Relaxed structures: BaCu2InSe3S

A uniaxial stress strained BaCu2InSe3S along [010]. Positive strain is tensile. Indices refer to the conventional cell of the ordered crystal (Cm). On the tetragonal axes of the simpler crystal in which Se and S aren't told apart, [010] is of the type <110>. The atoms and the rest of the lattice relaxed, so that the only stress is the imposed one.

BaCu2InSe3S (Cm), -1.5% uniaxial strain along [010], relaxed in r2SCAN (VASP):
{"group": "Cm", "cell": {"a": 8.597, "b": 9.48, "c": 6.444, "beta": 131.54}, "sites": [["Ba", "2a", 0.4976, 0.5, 0.9919], ["Cu", "4b", 0.4947, 0.2599, 0.4982], ["In", "2a", 0.0137, 0.5, 0.0129], ["S", "2a", 0.3944, 0.5, 0.4182], ["Se", "2a", 0.4774, 0, 0.5793], ["Se", "4b", 0.3137, 0.2101, 0.0007]]}

BaCu2InSe3S (Cm), -1.5% uniaxial strain along [010], relaxed in PBEsol (VASP):
{"group": "Cm", "cell": {"a": 8.455, "b": 9.377, "c": 6.331, "beta": 131.05}, "sites": [["Ba", "2a", 0.4989, 0.5, 0.9961], ["Cu", "4b", 0.4942, 0.2606, 0.4977], ["In", "2a", 0.0146, 0.5, 0.0132], ["S", "2a", 0.3979, 0.5, 0.4216], ["Se", "2a", 0.4821, 0, 0.5756], ["Se", "4b", 0.309, 0.2115, 0.999]]}

BaCu2InSe3S (Cm), -3% uniaxial strain along [010], relaxed in r2SCAN (VASP):
{"group": "Cm", "cell": {"a": 8.666, "b": 9.336, "c": 6.497, "beta": 131.69}, "sites": [["Ba", "2a", 0.4975, 0.5, 0.9905], ["Cu", "4b", 0.4955, 0.2596, 0.498], ["In", "2a", 0.0154, 0.5, 0.0129], ["S", "2a", 0.3933, 0.5, 0.419], ["Se", "2a", 0.4754, 0, 0.5794], ["Se", "4b", 0.3138, 0.21, 0.0011]]}

BaCu2InSe3S (Cm), -3% uniaxial strain along [010], relaxed in PBEsol (VASP):
{"group": "Cm", "cell": {"a": 8.521, "b": 9.235, "c": 6.388, "beta": 131.22}, "sites": [["Ba", "2a", 0.4976, 0.5, 0.9936], ["Cu", "4b", 0.496, 0.2602, 0.498], ["In", "2a", 0.0163, 0.5, 0.0131], ["S", "2a", 0.397, 0.5, 0.4222], ["Se", "2a", 0.4793, 0, 0.5754], ["Se", "4b", 0.3089, 0.2111, 0.9998]]}

BaCu2InSe3S (Cm), -4.5% uniaxial strain along [010], relaxed in r2SCAN (VASP):
{"group": "Cm", "cell": {"a": 8.753, "b": 9.191, "c": 6.546, "beta": 131.82}, "sites": [["Ba", "2a", 0.4895, 0.5, 0.987], ["Cu", "4b", 0.0025, 0.2593, 0.4989], ["In", "2a", 0.4958, 0, 0.0123], ["S", "2a", 0.0277, 0.5, 0.4194], ["Se", "2a", 0.1069, 0, 0.579], ["Se", "4b", 0.1875, 0.2898, 0.0023]]}

BaCu2InSe3S (Cm), -4.5% uniaxial strain along [010], relaxed in PBEsol (VASP):
{"group": "Cm", "cell": {"a": 8.601, "b": 9.092, "c": 6.454, "beta": 131.49}, "sites": [["Ba", "2a", 0.4961, 0.5, 0.9896], ["Cu", "4b", 0.498, 0.2597, 0.4987], ["In", "2a", 0.018, 0.5, 0.013], ["S", "2a", 0.396, 0.5, 0.423], ["Se", "2a", 0.475, 0, 0.5748], ["Se", "4b", 0.3095, 0.2107, 0.0011]]}

BaCu2InSe3S (Cm), -4.5% uniaxial strain along [010], other dimensions held, relaxed in r2SCAN (VASP):
{"group": "Cm", "cell": {"a": 8.537, "b": 9.191, "c": 6.395, "beta": 131.44}, "sites": [["Ba", "2a", 0.497, 0.5, 0.9916], ["Cu", "4b", 0.4967, 0.2593, 0.498], ["In", "2a", 0.0167, 0.5, 0.0142], ["S", "2a", 0.3952, 0.5, 0.4217], ["Se", "2a", 0.4744, 0, 0.5762], ["Se", "4b", 0.3117, 0.2105, 0.0001]]}

BaCu2InSe3S (Cm), -4.5% uniaxial strain along [010], other dimensions held, relaxed in PBEsol (VASP):
{"group": "Cm", "cell": {"a": 8.398, "b": 9.092, "c": 6.283, "beta": 130.94}, "sites": [["Ba", "2a", 0.4977, 0.5, 0.9963], ["Cu", "4b", 0.497, 0.26, 0.4976], ["In", "2a", 0.0177, 0.5, 0.0141], ["S", "2a", 0.3981, 0.5, 0.4257], ["Se", "2a", 0.4788, 0, 0.5721], ["Se", "4b", 0.3068, 0.2114, 0.9983]]}
